Relaxed structures: Hf3ZrS6Se2

One point defect at a time was put into Hf3ZrS6Se2: S vacancy (site 3 of 6); Hf vacancy (site 2 of 3). The perfect cell has 48 atoms. Its lattice was held, and the atoms relaxed.

A neutral S vacancy (site 3 of 6) in Hf3ZrS6Se2 (P3m1), 48-atom cell, spin-polarized, relaxed in r2SCAN+D3(BJ):
{"group": "P3m1", "cell": {"a": 7.337, "c": 23.808}, "sites": [["Hf", "1c", "2/3", "1/3", 0.0032], ["Hf", "1c", "2/3", "1/3", 0.5036], ["Hf", "1c", "2/3", "1/3", 0.7463], ["Hf", "3d", 0.1666, 0.3333, 0.003], ["Hf", "3d", 0.1667, 0.3335, 0.5025], ["Hf", "3d", 0.172, 0.344, 0.749], ["S", "1a", 0, 0, 0.1871], ["S", "1a", 0, 0, 0.443], ["S", "1b", "1/3", "2/3", 0.0615], ["S", "1b", "1/3", "2/3", 0.5621], ["S", "1b", "1/3", "2/3", 0.8099], ["S", "3d", 0.0001, 0.5, 0.187], ["S", "3d", 0.0035, 0.5017, 0.6874], ["S", "3d", 0.3302, 0.1651, 0.8055], ["S", "3d", 0.3318, 0.1659, 0.5627], ["S", "3d", 0.3332, 0.1666, 0.0616], ["S", "3d", 0.5006, 0.0013, 0.4434], ["Se", "1a", 0, 0, 0.9352], ["Se", "1b", "1/3", "2/3", 0.3156], ["Se", "3d", 0.3334, 0.1667, 0.3155], ["Se", "3d", 0.5002, 0.0004, 0.9352], ["Zr", "1c", "2/3", "1/3", 0.2466], ["Zr", "3d", "1/6", "1/3", 0.2467]]}

A neutral S vacancy (site 3 of 6) in Hf3ZrS6Se2 (P3m1), 48-atom cell, spin-polarized, relaxed in rVV10:
{"group": "P3m1", "cell": {"a": 7.415, "c": 23.755}, "sites": [["Hf", "1a", 0, 0, 0.0033], ["Hf", "1a", 0, 0, 0.5043], ["Hf", "1a", 0, 0, 0.7458], ["Hf", "3d", 0.0001, 0.5, 0.003], ["Hf", "3d", 0.5001, 0.0002, 0.5029], ["Hf", "3d", 0.5056, 0.0112, 0.7488], ["S", "1b", "1/3", "2/3", 0.1863], ["S", "1b", "1/3", "2/3", 0.4425], ["S", "1c", "2/3", "1/3", 0.0621], ["S", "1c", "2/3", "1/3", 0.5634], ["S", "1c", "2/3", "1/3", 0.8108], ["S", "3d", 0.1668, 0.3335, 0.0623], ["S", "3d", 0.1676, 0.3352, 0.5642], ["S", "3d", 0.1685, 0.337, 0.8059], ["S", "3d", 0.3318, 0.1659, 0.443], ["S", "3d", 0.3334, 0.1667, 0.1862], ["S", "3d", 0.337, 0.1685, 0.6862], ["Se", "1b", "1/3", "2/3", 0.9335], ["Se", "1c", "2/3", "1/3", 0.3169], ["Se", "3d", 0.1666, 0.3332, 0.3169], ["Se", "3d", 0.3328, 0.1664, 0.9335], ["Zr", "1a", 0, 0, 0.2464], ["Zr", "3d", 0, 0.5, 0.2464]]}

A neutral Hf vacancy (site 2 of 3) in Hf3ZrS6Se2 (P3m1), 48-atom cell, relaxed in r2SCAN+D3(BJ):
47
Lattice="7.3374 0 0 -3.6687 -6.3544 0 0 0 -23.8084" pbc="T T T"
Se -0.017 -4.229 -22.253
Se 3.671 -4.239 -22.269
Se 1.831 -1.06 -22.263
Se 5.505 -1.064 -22.269
S 1.83 -5.296 -19.367
S 3.866 -2.231 -19.186
S -1.822 -5.517 -19.073
S 0.22 -2.004 -19.058
Hf 2.002 -3.429 -17.914
Hf 3.956 -0.02 -17.915
S 0.951 -0.528 -17.766
Hf 5.442 -3.134 -17.428
S 0.134 -4.312 -16.414
S 3.632 -4.127 -16.245
S 5.389 -1.069 -16.248
S -1.833 -5.299 -13.342
S 1.829 -5.292 -13.328
S 0.003 -2.117 -13.342
S 3.659 -2.112 -13.328
Hf -0.002 -6.353 -11.912
Hf 3.665 -6.352 -11.925
Hf 1.832 -3.176 -11.912
Hf 5.499 -3.175 -11.927
S -0.009 -4.231 -10.498
S 3.672 -4.236 -10.502
S 1.827 -1.055 -10.495
S 5.505 -1.062 -10.502
Se -1.839 -5.294 -7.482
Se 1.83 -5.295 -7.483
Se -0.005 -2.117 -7.482
Se 3.665 -2.118 -7.483
Zr -0.005 -6.354 -5.846
Zr 3.664 -6.354 -5.845
Zr 1.83 -3.176 -5.846
Zr 5.498 -3.176 -5.845
S -0.004 -4.236 -4.428
S 3.664 -4.235 -4.427
S 1.83 -1.059 -4.428
S 5.498 -1.058 -4.427
S -1.833 -5.299 -1.463
S 1.826 -5.294 -1.455
S 0.001 -2.122 -1.463
S 3.658 -2.114 -1.459
Hf 1.831 -3.178 -0.058
Hf 5.495 -3.176 -0.085
Hf 3.665 -0.001 -0.057
Hf 7.333 0 -0.072

A neutral Hf vacancy (site 2 of 3) in Hf3ZrS6Se2 (P3m1), 48-atom cell, relaxed in rVV10:
47
Lattice="7.4146 0 0 -3.7073 -6.4212 0 0 0 -23.7551" pbc="T T T"
Se -0.015 -4.275 -22.157
Se 3.717 -4.288 -22.178
Se 1.856 -1.075 -22.17
Se 5.57 -1.081 -22.177
S 1.846 -5.361 -19.336
S 3.893 -2.248 -19.152
S -1.834 -5.549 -19.07
S 0.231 -2.03 -19.031
Hf 2.018 -3.478 -17.866
Hf 3.98 -0.017 -17.868
S 0.929 -0.489 -17.73
Hf 5.5 -3.159 -17.381
S 0.129 -4.355 -16.346
S 3.681 -4.181 -16.183
S 5.451 -1.071 -16.189
S -1.857 -5.354 -13.347
S 1.843 -5.346 -13.33
S -0.001 -2.138 -13.347
S 3.691 -2.132 -13.332
Hf -0.008 -6.418 -11.897
Hf 3.699 -6.418 -11.912
Hf 1.846 -3.207 -11.898
Hf 5.552 -3.207 -11.912
S -0.014 -4.274 -10.465
S 3.706 -4.279 -10.47
S 1.841 -1.064 -10.461
S 5.558 -1.072 -10.47
Se -1.855 -5.353 -7.496
Se 1.853 -5.354 -7.497
Se -0.002 -2.143 -7.496
Se 3.707 -2.143 -7.497
Zr -1.854 -3.213 -5.824
Zr 1.853 -3.213 -5.826
Zr -0.001 -0.003 -5.825
Zr 3.706 -0.002 -5.826
S 0 -4.284 -4.398
S 3.706 -4.283 -4.397
S 1.853 -1.073 -4.398
S 5.56 -1.072 -4.397
S -1.846 -5.359 -1.473
S 1.85 -5.353 -1.464
S 0.007 -2.148 -1.474
S 3.7 -2.139 -1.469
Hf 1.856 -3.215 -0.051
Hf 5.558 -3.213 -0.088
Hf 0 -0.003 -0.069
Hf 3.709 -0.005 -0.048
